Relaxed structures: Ag2GaAlO4

In Ag2GaAlO4, a fraction x of the Ag atoms was replaced by Cu. Every composition used one cell of 8 atoms with 2 of these sites, and the atoms and the lattice relaxed.

Ag2GaAlO4 (I-4), relaxed in GAM (VASP):
{"group": "I-4", "cell": {"a": 5.164, "c": 8.448}, "sites": [["Ag", "2a", 0, 0, 0], ["Ag", "2d", 0, 0.5, 0.75], ["Al", "2c", 0, 0.5, 0.25], ["Ga", "2b", 0, 0, 0.5], ["O", "8g", 0.145, 0.2578, 0.3707]]}

Ag2GaAlO4 (I-4), relaxed in PBEsol+U (VASP):
{"group": "I-4", "cell": {"a": 4.986, "c": 8.333}, "sites": [["Ag", "2a", 0, 0, 0], ["Ag", "2d", 0, 0.5, 0.75], ["Al", "2c", 0, 0.5, 0.25], ["Ga", "2b", 0, 0, 0.5], ["O", "8g", 0.159, 0.2559, 0.3715]]}

Ag2GaAlO4 (I-4), relaxed in HSE12 (our DFT code):
{"group": "I-4", "cell": {"a": 5.038, "c": 8.274}, "sites": [["Ag", "2a", 0, 0, 0], ["Ag", "2d", 0, 0.5, 0.75], ["Al", "2c", 0, 0.5, 0.25], ["Ga", "2b", 0, 0, 0.5], ["O", "8g", 0.1509, 0.2563, 0.3715]]}

Ag2GaAlO4 (I-4), relaxed in vdW-DF (SIESTA):
{"group": "I-4", "cell": {"a": 5.214, "c": 8.369}, "sites": [["Ag", "2a", 0, 0, 0], ["Ag", "2d", 0, 0.5, 0.75], ["Al", "2c", 0, 0.5, 0.25], ["Ga", "2b", 0, 0, 0.5], ["O", "8g", 0.1502, 0.2571, 0.3709]]}

CuAgGaAlO4 (I-4), unstable to distortion according to a learned potential, relaxed in PBEsol (our DFT code):
{"group": "I-4", "cell": {"a": 4.798, "c": 8.383}, "sites": [["Ag", "2d", 0, 0.5, 0.75], ["Al", "2c", 0, 0.5, 0.25], ["Cu", "2a", 0, 0, 0], ["Ga", "2b", 0, 0, 0.5], ["O", "8g", 0.1805, 0.2743, 0.3822]]}

CuAgGaAlO4 (I-4), unstable to distortion according to a learned potential, relaxed in GAM (VASP):
{"group": "I-4", "cell": {"a": 4.983, "c": 8.49}, "sites": [["Ag", "2d", 0, 0.5, 0.75], ["Al", "2c", 0, 0.5, 0.25], ["Cu", "2a", 0, 0, 0], ["Ga", "2b", 0, 0, 0.5], ["O", "8g", 0.165, 0.2707, 0.3783]]}

CuAgGaAlO4 (I-4), unstable to distortion according to a learned potential, relaxed in PBEsol+U (VASP):
{"group": "I-4", "cell": {"a": 4.798, "c": 8.383}, "sites": [["Ag", "2d", 0, 0.5, 0.75], ["Al", "2c", 0, 0.5, 0.25], ["Cu", "2a", 0, 0, 0], ["Ga", "2b", 0, 0, 0.5], ["O", "8g", 0.1798, 0.2725, 0.3811]]}

CuAgGaAlO4 (I-4), unstable to distortion according to a learned potential, relaxed in HSE06 (our DFT code):
{"group": "I-4", "cell": {"a": 4.864, "c": 8.343}, "sites": [["Ag", "2d", 0, 0.5, 0.75], ["Al", "2c", 0, 0.5, 0.25], ["Cu", "2a", 0, 0, 0], ["Ga", "2b", 0, 0, 0.5], ["O", "8g", 0.1707, 0.2699, 0.3797]]}

CuAgGaAlO4 (I-4), unstable to distortion according to a learned potential, relaxed in HSE12 (our DFT code):
{"group": "I-4", "cell": {"a": 4.857, "c": 8.315}, "sites": [["Ag", "2d", 0, 0.5, 0.75], ["Al", "2c", 0, 0.5, 0.25], ["Cu", "2a", 0, 0, 0], ["Ga", "2b", 0, 0, 0.5], ["O", "8g", 0.1701, 0.2695, 0.3795]]}

CuAgGaAlO4 (I-4), unstable to distortion according to a learned potential, relaxed in vdW-DF (SIESTA):
{"group": "I-4", "cell": {"a": 5.034, "c": 8.394}, "sites": [["Ag", "2d", 0, 0.5, 0.75], ["Al", "2c", 0, 0.5, 0.25], ["Cu", "2a", 0, 0, 0], ["Ga", "2b", 0, 0, 0.5], ["O", "8g", 0.1708, 0.273, 0.3806]]}

Cu2GaAlO4 (I-4), unstable to distortion according to a learned potential, relaxed in PBEsol (our DFT code):
{"group": "I-4", "cell": {"a": 4.561, "c": 8.636}, "sites": [["Al", "2c", 0, 0.5, 0.25], ["Cu", "2a", 0, 0, 0], ["Cu", "2d", 0, 0.5, 0.75], ["Ga", "2b", 0, 0, 0.5], ["O", "8g", 0.2009, 0.2573, 0.3713]]}

Cu2GaAlO4 (I-4), unstable to distortion according to a learned potential, relaxed in PBEsol+U (VASP):
{"group": "I-4", "cell": {"a": 4.564, "c": 8.601}, "sites": [["Al", "2c", 0, 0.5, 0.25], ["Cu", "2a", 0, 0, 0], ["Cu", "2d", 0, 0.5, 0.75], ["Ga", "2b", 0, 0, 0.5], ["O", "8g", 0.2, 0.2571, 0.3714]]}

Cu2GaAlO4 (I-4), unstable to distortion according to a learned potential, relaxed in HSE06 (our DFT code):
{"group": "I-4", "cell": {"a": 4.63, "c": 8.555}, "sites": [["Al", "2c", 0, 0.5, 0.25], ["Cu", "2a", 0, 0, 0], ["Cu", "2d", 0, 0.5, 0.75], ["Ga", "2b", 0, 0, 0.5], ["O", "8g", 0.1904, 0.2572, 0.3714]]}

Cu2GaAlO4 (I-4), unstable to distortion according to a learned potential, relaxed in HSE12 (our DFT code):
{"group": "I-4", "cell": {"a": 4.624, "c": 8.53}, "sites": [["Al", "2c", 0, 0.5, 0.25], ["Cu", "2a", 0, 0, 0], ["Cu", "2d", 0, 0.5, 0.75], ["Ga", "2b", 0, 0, 0.5], ["O", "8g", 0.1897, 0.2571, 0.3714]]}
